Crystal record: Ag3AuAl4 (P4/mmm)

Ag3AuAl4 was derived from Rh3AuAl4 (P4/mmm) by replacing Rh by Ag.

Method
We optimised the atoms and lattice with plane-wave r2SCAN in our DFT code, keeping the symmetry. For comparison we relaxed it with PBEsol (our DFT code) and the machine-learned potential PET-OMat-S.

Computing times, on virtual CPUs of a shared AMD EPYC server
Method | k-points | One run
r2SCAN (our DFT code) | 12×12×3 | 44 s on 1 CPU
r2SCAN (VASP) | 12×12×3 | not given
PBEsol (our DFT code) | 12×12×3 | 38 s on 1 CPU
MS0 (VASP) | 12×12×3 | not given
r2SCAN+SOC (our DFT code) | 12×12×3 | 75 s on 2 CPUs
HSE06 (our DFT code) | 10×10×3 | 73 s on 6 CPUs
HISS+SOC (our DFT code) | 10×10×3 | 2.2 min on 16 CPUs
PET-OMat-S | n/a | under 1 s on 1 CPU
One run is the wall time to compute the 8-atom cell from scratch, at fixed geometry with those k-points, plus any analysis of its bands, orbitals and charges, which differs between methods.

The cell's proportions changed by 26% as it relaxed. A machine-learned potential finds that this structure, once disturbed, distorts and gains at least 40 meV per atom. The density of states is a broadened average over interpolated bands, and can be 20% or more from the value at the Fermi level itself.

Structure
The crystal is tetragonal, P4/mmm (No. 123), with a = 3.390 Å, c = 11.425 Å. Its sites are Al 2h (1/2, 1/2, 0.1265), 2h (1/2, 1/2, 0.3782); Ag 1a (0, 0, 0), 2g (0, 0, 0.2486); Au 1b (0, 0, 1/2).

Properties
Method | Formation energy (eV/atom) | Volume per atom (Å³) | Density of states at E_F (states/eV per atom) | Highest phonon at Γ (cm⁻¹)
r2SCAN | −0.033 | 16.41 | 0.24 | n/a
PBEsol | −0.105 | 16.21 | 0.26 | 316
PET-OMat-S | −0.072 | 17.05 | n/a | 311

It has no band gap in r2SCAN. It has none in HSE06 or HISS+SOC either.

Stability
At 0 K, PET-OMat-S finds almost no stiffness against one strain.